Relaxed structures: WSe3

The crystal structure of WSe3 was changed from P4/ncc to Pm-3m, P4/nmm or P6/mmm. The composition was held, and the atoms and the lattice relaxed within each structure's symmetry.

WSe3 (P4/ncc), unstable to distortion according to a learned potential, relaxed in PBE (SIESTA):
{"group": "P4/ncc", "origin": 2, "cell": {"a": 6.313, "c": 11.888}, "sites": [["Se", "4c", 0.25, 0.25, 0.0067], ["Se", "8f", 0.1005, 0.6005, 0.25], ["W", "4c", 0.25, 0.25, 0.1968]]}

WSe3 (Pm-3m), unstable to distortion according to a learned potential, relaxed in PBE (SIESTA):
{"group": "Pm-3m", "cell": {"a": 4.952}, "sites": [["Se", "3d", 0, 0, 0.5], ["W", "1a", 0, 0, 0]]}

WSe3 (P4/nmm), unstable to distortion according to a learned potential, relaxed in r2SCAN (VASP):
{"group": "P4/nmm", "origin": 2, "cell": {"a": 6.671, "c": 6.291}, "sites": [["Se", "2c", 0.25, 0.25, 0.4556], ["Se", "4d", 0, 0, 0], ["W", "2c", 0.25, 0.25, 0.0983]]}

WSe3 (P4/nmm), unstable to distortion according to a learned potential, relaxed in PBE (SIESTA):
{"group": "P4/nmm", "origin": 2, "cell": {"a": 6.741, "c": 6.123}, "sites": [["Se", "2c", 0.25, 0.25, 0.4695], ["Se", "4d", 0, 0, 0], ["W", "2c", 0.25, 0.25, 0.0987]]}

WSe3 (P6/mmm), unstable to distortion according to a learned potential, relaxed in r2SCAN (VASP):
{"group": "P6/mmm", "cell": {"a": 9.543, "c": 4.895}, "sites": [["Se", "3g", 0, 0.5, 0.5], ["Se", "6l", 0.2095, 0.4191, 0], ["W", "3f", 0, 0.5, 0]]}

WSe3 (P6/mmm), unstable to distortion according to a learned potential, relaxed in PBE (SIESTA):
{"group": "P6/mmm", "cell": {"a": 9.633, "c": 4.924}, "sites": [["Se", "3g", 0, 0.5, 0.5], ["Se", "6l", 0.21, 0.42, 0], ["W", "3f", 0, 0.5, 0]]}
